Relaxed structures: VO2

One point defect at a time was put into VO2: O vacancy; V vacancy; N interstitial. The perfect cell has 24 atoms. Its lattice was held, and the atoms relaxed.

A neutral N interstitial in VO2 (P42/mnm), 24-atom cell, spin-polarized, relaxed in PBEsol (VASP):
25
Lattice="-4.5397 4.5397 0 -4.5397 -4.5397 0 4.5397 0 5.6136" pbc="T T T"
V -2.324 -2.186 1.365
O -3.622 -0.864 1.365
O -5.455 0.948 1.365
O -0.848 0.946 1.365
V -2.145 2.211 1.365
O -4.128 3.107 1.365
N -3.127 4.056 1.365
V 0.084 -0.047 2.74
O -3.183 -3.053 2.804
O -1.457 -1.264 2.813
V -4.535 0.053 2.753
O -3.097 1.322 2.789
O -1.241 3.168 2.813
O 0.936 -0.89 4.08
V -2.192 2.265 4.147
O -0.844 -3.597 4.162
V -2.192 -2.275 4.196
O -0.844 0.943 4.181
O -3.604 -0.89 4.263
O 1.356 -3.053 5.539
O -1.241 -1.372 5.53
O 3.083 -1.264 5.53
V -4.456 -0.047 5.603
V 0.005 0.053 5.59
O 1.443 1.322 5.554
